Crystal record: TiCuZnIn (Pmmm)

TiCuZnIn was modelled from TiAuZnGa (Pmmm) by replacing Ga by Al, then replacing Au by Cu, then replacing Al by In.

Structure relaxed by r2SCAN in our DFT code. Relaxed separately: the hybrid HSE06 (our DFT code), PBEsol (our DFT code) and the machine-learned potential PET-OMAD-S.

Computing times, on virtual CPUs of a shared Intel Xeon server
Method | k-points | One run
r2SCAN (our DFT code) | 9×9×9 | 42 s on 1 CPU
PBEsol (our DFT code) | 9×9×9 | 43 s on 1 CPU
MS-B86bl (VASP) | 9×9×9 | not given
rSCAN (GPAW) | 9×9×9 | not given
HSE06 (our DFT code) | 7×7×7 | 58 s on 2 CPUs
PET-OMAD-S | n/a | under 1 s on 1 CPU
One run is the wall time to compute the 4-atom cell from scratch, at fixed geometry with those k-points, plus any analysis of its bands, orbitals and charges, which differs between methods.

The Fermi velocity is from interpolated bands, which at times puts it 10 to 20% too low. HSE06 tends to make a metal's bands too wide and its moments too large, so a GGA is often nearer to measurement. The density of states is a broadened average over interpolated bands, and can be 20% or more from the value at the Fermi level itself.

Property | r2SCAN | HSE06 | PBEsol | PET-OMAD-S
Formation energy (eV/atom) | −0.120 | −0.096 | −0.113 | −0.125
Volume per atom (Å³) | 15.90 | 16.25 | 15.58 | 15.61
Bulk modulus (GPa) | n/a | 103 | 116 | 110
Density of states at E_F (states/eV per atom) | 0.76 | 0.51 | 0.79 | n/a
Shear modulus (GPa) | n/a | 46 | 52 | 48
Debye temperature from elasticity (K) | n/a | 328 | 344 | 331
Highest phonon at Γ (cm⁻¹) | 274 | 266 | 273 | 271
Mean Fermi velocity (10⁵ m/s) | 3.5 | 4.8 | 3.3 | n/a

It has no band gap in r2SCAN, and the states at the Fermi level are mainly Ti d. It has none in HSE06 either.

At 0 K, r2SCAN finds no imaginary vibration at the zone centre, though PET-OMAD-S finds it unstable, with imaginary vibration in a supercell of 32 atoms (down to 30i cm⁻¹).

data_TiCuZnIn
_symmetry_space_group_name_H-M 'Pmmm'
_symmetry_Int_Tables_number 47
_cell_length_a 3.903
_cell_length_b 3.999
_cell_length_c 4.075
_cell_angle_alpha 90
_cell_angle_beta 90
_cell_angle_gamma 90
loop_
_atom_site_label
_atom_site_fract_x
_atom_site_fract_y
_atom_site_fract_z
Ti1 0 0 0
Zn1 0.5 0.5 0
In1 0 0.5 0.5
Cu1 0.5 0 0.5